Hexagonal W2SbP2 from first principles

This crystal was built from Cr2SbP2 (P63/mmc; itself made from Ni2SbTe2 by substitution) by replacing Cr by W.

VASP relaxed the cell in rev-vdW-DF2, with PBE PAW potentials (P, Sb, W_sv), a 500 eV cutoff, Gaussian smearing of 0.1 eV.

Computing times, on virtual CPUs of a shared server
Method | k-points | One run
rev-vdW-DF2 (VASP) | 12×12×2 | 2.4 min on 4 CPUs
r2SCAN+rVV10 (VASP) | 12×12×2 | 7.2 min on 4 CPUs
One run is the wall time to compute the 10-atom cell from scratch, at fixed geometry with those k-points, plus any analysis of its bands, orbitals and charges, which differs between methods.

A machine-learned potential finds that this structure, once disturbed, distorts and gains at least 126 meV per atom. The density of states is a broadened average over interpolated bands, and can be 20% or more from the value at the Fermi level itself. The formation energy's elemental references include orthorhombic P.

The crystal is hexagonal (P63/mmc). Its primitive cell in extended XYZ format, in Å:
10
Lattice="3.2007 0 0 -1.6003 2.7719 0 0 0 18.9607" pbc="T T T"
P 0 1.848 10.496
P 1.6 0.924 1.016
P 1.6 0.924 8.464
P 0 1.848 17.945
W 0 0 2.612
W 0 0 12.092
W 0 0 16.349
W 0 0 6.869
Sb 0 1.848 4.74
Sb 1.6 0.924 14.221

Formation energy (eV/atom): rev-vdW-DF2 gives 0.175
Volume per atom (Å³): rev-vdW-DF2 gives 16.82
Density of states at E_F (states/eV per atom): rev-vdW-DF2 gives 0.69

It has no band gap in rev-vdW-DF2, and the states at the Fermi level are mainly W d.

In rev-vdW-DF2 it is unstable against its elements.